Relaxed structures: Mg2PbSnSe4

In Mg2PbSnSe4, every Pb atom was replaced by Zn, Cd or Hg. Each began in the structure of Mg2PbSnSe4, and the atoms and the lattice relaxed within its symmetry.

Mg2PbSnSe4 (Pmm2), relaxed in GAM (VASP):
{"group": "Pmm2", "cell": {"a": 4.125, "b": 6.109, "c": 8.608}, "sites": [["Mg", "1a", 0, 0, 0.0065], ["Mg", "1d", 0.5, 0.5, 0.7531], ["Pb", "1d", 0.5, 0.5, 0.2376], ["Se", "1b", 0, 0.5, 0.5379], ["Se", "1b", 0, 0.5, 0.9709], ["Se", "1c", 0.5, 0, 0.2027], ["Se", "1c", 0.5, 0, 0.7638], ["Sn", "1a", 0, 0, 0.5275]]}

Mg2PbSnSe4 (Pmm2), relaxed in r2SCAN (VASP):
{"group": "Pmm2", "cell": {"a": 4.03, "b": 5.912, "c": 8.31}, "sites": [["Mg", "1a", 0, 0, 0.9966], ["Mg", "1d", 0.5, 0.5, 0.7571], ["Pb", "1d", 0.5, 0.5, 0.2457], ["Se", "1b", 0, 0.5, 0.5346], ["Se", "1b", 0, 0.5, 0.9757], ["Se", "1c", 0.5, 0, 0.2135], ["Se", "1c", 0.5, 0, 0.7644], ["Sn", "1a", 0, 0, 0.5124]]}

Mg2PbSnSe4 (Pmm2), relaxed in WC (SIESTA):
{"group": "Pmm2", "cell": {"a": 4.055, "b": 5.893, "c": 8.263}, "sites": [["Mg", "1a", 0, 0, 0.9944], ["Mg", "1d", 0.5, 0.5, 0.7569], ["Pb", "1d", 0.5, 0.5, 0.248], ["Se", "1b", 0, 0.5, 0.532], ["Se", "1b", 0, 0.5, 0.9779], ["Se", "1c", 0.5, 0, 0.2192], ["Se", "1c", 0.5, 0, 0.7651], ["Sn", "1a", 0, 0, 0.5065]]}

Mg2ZnSnSe4 (Pmm2), unstable to distortion according to a learned potential, relaxed in WC (SIESTA):
{"group": "Pmm2", "cell": {"a": 3.943, "b": 5.628, "c": 7.939}, "sites": [["Mg", "1a", 0, 0, 0.0004], ["Mg", "1d", 0.5, 0.5, 0.756], ["Se", "1b", 0, 0.5, 0.0097], ["Se", "1b", 0, 0.5, 0.4946], ["Se", "1c", 0.5, 0, 0.2314], ["Se", "1c", 0.5, 0, 0.7694], ["Sn", "1a", 0, 0, 0.4957], ["Zn", "1d", 0.5, 0.5, 0.2428]]}

Mg2CdSnSe4 (Pmm2), relaxed in PBEsol (VASP):
{"group": "Pmm2", "cell": {"a": 3.969, "b": 5.665, "c": 7.994}, "sites": [["Cd", "1d", 0.5, 0.5, 0.2471], ["Mg", "1a", 0, 0, 0.9973], ["Mg", "1d", 0.5, 0.5, 0.758], ["Se", "1b", 0, 0.5, 0.5107], ["Se", "1b", 0, 0.5, 0.9931], ["Se", "1c", 0.5, 0, 0.2281], ["Se", "1c", 0.5, 0, 0.766], ["Sn", "1a", 0, 0, 0.4997]]}

Mg2CdSnSe4 (Pmm2), relaxed in GAM (VASP):
{"group": "Pmm2", "cell": {"a": 4.09, "b": 5.887, "c": 8.3}, "sites": [["Cd", "1d", 0.5, 0.5, 0.2445], ["Mg", "1a", 0, 0, 0.0001], ["Mg", "1d", 0.5, 0.5, 0.7612], ["Se", "1b", 0, 0.5, 0.5163], ["Se", "1b", 0, 0.5, 0.9854], ["Se", "1c", 0.5, 0, 0.218], ["Se", "1c", 0.5, 0, 0.7672], ["Sn", "1a", 0, 0, 0.5072]]}

Mg2CdSnSe4 (Pmm2), relaxed in WC (SIESTA):
{"group": "Pmm2", "cell": {"a": 3.998, "b": 5.7, "c": 8.04}, "sites": [["Cd", "1d", 0.5, 0.5, 0.2473], ["Mg", "1a", 0, 0, 0.9976], ["Mg", "1d", 0.5, 0.5, 0.7579], ["Se", "1b", 0, 0.5, 0.5092], ["Se", "1b", 0, 0.5, 0.9954], ["Se", "1c", 0.5, 0, 0.2273], ["Se", "1c", 0.5, 0, 0.7666], ["Sn", "1a", 0, 0, 0.4987]]}

Mg2HgSnSe4 (Pmm2), relaxed in r2SCAN (VASP):
{"group": "Pmm2", "cell": {"a": 4.015, "b": 5.613, "c": 8.216}, "sites": [["Hg", "1d", 0.5, 0.5, 0.245], ["Mg", "1a", 0, 0, 0.9966], ["Mg", "1d", 0.5, 0.5, 0.7594], ["Se", "1b", 0, 0.5, 0.5256], ["Se", "1b", 0, 0.5, 0.979], ["Se", "1c", 0.5, 0, 0.2283], ["Se", "1c", 0.5, 0, 0.7619], ["Sn", "1a", 0, 0, 0.5042]]}

Mg2HgSnSe4 (Pmm2), relaxed in WC (SIESTA):
{"group": "Pmm2", "cell": {"a": 4.008, "b": 5.673, "c": 8.087}, "sites": [["Hg", "1d", 0.5, 0.5, 0.247], ["Mg", "1a", 0, 0, 0.9973], ["Mg", "1d", 0.5, 0.5, 0.7574], ["Se", "1b", 0, 0.5, 0.5153], ["Se", "1b", 0, 0.5, 0.9895], ["Se", "1c", 0.5, 0, 0.2287], ["Se", "1c", 0.5, 0, 0.7647], ["Sn", "1a", 0, 0, 0.5002]]}

Mg2CdSnSe4 (Pmm2), held on the lattice of Mg2PbSnSe4, relaxed in PBEsol (VASP):
{"group": "Pmm2", "cell": {"a": 4.024, "b": 5.851, "c": 8.202}, "sites": [["Cd", "1d", 0.5, 0.5, 0.2447], ["Mg", "1a", 0, 0, 0.9986], ["Mg", "1d", 0.5, 0.5, 0.7577], ["Se", "1b", 0, 0.5, 0.5091], ["Se", "1b", 0, 0.5, 0.9935], ["Se", "1c", 0.5, 0, 0.2283], ["Se", "1c", 0.5, 0, 0.7672], ["Sn", "1a", 0, 0, 0.501]]}

Mg2CdSnSe4 (Pmm2), held on the lattice of Mg2PbSnSe4, relaxed in GAM (VASP):
{"group": "Pmm2", "cell": {"a": 4.126, "b": 6.102, "c": 8.61}, "sites": [["Cd", "1d", 0.5, 0.5, 0.2348], ["Mg", "1a", 0, 0, 0.0126], ["Mg", "1d", 0.5, 0.5, 0.7552], ["Se", "1b", 0, 0.5, 0.5201], ["Se", "1b", 0, 0.5, 0.9816], ["Se", "1c", 0.5, 0, 0.2104], ["Se", "1c", 0.5, 0, 0.7634], ["Sn", "1a", 0, 0, 0.5219]]}

Mg2CdSnSe4 (Pmm2), held on the lattice of Mg2PbSnSe4, relaxed in WC (SIESTA):
{"group": "Pmm2", "cell": {"a": 4.057, "b": 5.885, "c": 8.267}, "sites": [["Cd", "1d", 0.5, 0.5, 0.2457], ["Mg", "1a", 0, 0, 0.9986], ["Mg", "1d", 0.5, 0.5, 0.7579], ["Se", "1b", 0, 0.5, 0.5072], ["Se", "1b", 0, 0.5, 0.9961], ["Se", "1c", 0.5, 0, 0.2275], ["Se", "1c", 0.5, 0, 0.7677], ["Sn", "1a", 0, 0, 0.4994]]}
